Relaxed structures: Si

In pure Si, a fraction x of the Si atoms was replaced by Sn. Every composition used one cell of 4 atoms, and the atoms and the lattice relaxed.

Sn3Si (Fmm2), relaxed in r2SCAN:
{"group": "Fmm2", "cell": {"a": 4.437, "b": 11.128, "c": 10.646}, "sites": [["Si", "4a", 0, 0, 0.1754], ["Sn", "4a", 0, 0, 0.8092], ["Sn", "8c", 0, 0.1736, 0.0077]]}
